Relaxed structures: Li4NbO4

A uniaxial stress strained Li4NbO4 along [100]. Positive strain is tensile. Indices refer to the conventional cell of the ordered crystal (I4/m). The atoms and the rest of the lattice relaxed, so that the only stress is the imposed one.

Li4NbO4 (I4/m), -3% uniaxial strain along [100], relaxed in PBEsol (VASP):
{"group": "C2/m", "cell": {"a": 10.673, "b": 3.294, "c": 7.399, "beta": 133.63}, "sites": [["Li", "4i", 0.1585, 0, 0.4985], ["Li", "4i", 0.1665, 0.5, 0.8244], ["Nb", "2a", 0, 0, 0], ["O", "4i", 0.0792, 0, 0.8307], ["O", "4i", 0.2373, 0, 0.318]]}

Li4NbO4 (I4/m), -1.5% uniaxial strain along [100], relaxed in PBEsol (VASP):
{"group": "C2/m", "cell": {"a": 10.73, "b": 3.279, "c": 7.514, "beta": 134.32}, "sites": [["Li", "4i", 0.1579, 0, 0.4948], ["Li", "4i", 0.1662, 0.5, 0.8237], ["Nb", "2a", 0, 0, 0], ["O", "4i", 0.0795, 0, 0.8349], ["O", "4i", 0.2391, 0, 0.3193]]}

Li4NbO4 (I4/m), +1.5% uniaxial strain along [100], relaxed in PBEsol (VASP):
{"group": "C2/m", "cell": {"a": 10.823, "b": 3.254, "c": 7.579, "beta": 134.32}, "sites": [["Li", "4i", 0.1573, 0, 0.4922], ["Li", "4i", 0.1679, 0.5, 0.8246], ["Nb", "2a", 0, 0, 0], ["O", "4i", 0.0792, 0, 0.8365], ["O", "4i", 0.2373, 0, 0.3172]]}

Li4NbO4 (I4/m), +3% uniaxial strain along [100], relaxed in PBEsol (VASP):
{"group": "C2/m", "cell": {"a": 10.855, "b": 3.244, "c": 7.527, "beta": 133.63}, "sites": [["Li", "4i", 0.1575, 0, 0.4933], ["Li", "4i", 0.1697, 0.5, 0.8259], ["Nb", "2a", 0, 0, 0], ["O", "4i", 0.0786, 0, 0.8339], ["O", "4i", 0.2339, 0, 0.3139]]}

Li4NbO4 (I4/m), +3% uniaxial strain along [100], other dimensions held, relaxed in PBEsol (VASP):
{"group": "C2/m", "cell": {"a": 10.951, "b": 3.266, "c": 7.628, "beta": 134.15}, "sites": [["Li", "4i", 0.1579, 0, 0.4917], ["Li", "4i", 0.1696, 0.5, 0.8262], ["Nb", "2a", 0, 0, 0], ["O", "4i", 0.0786, 0, 0.8372], ["O", "4i", 0.2344, 0, 0.3143]]}
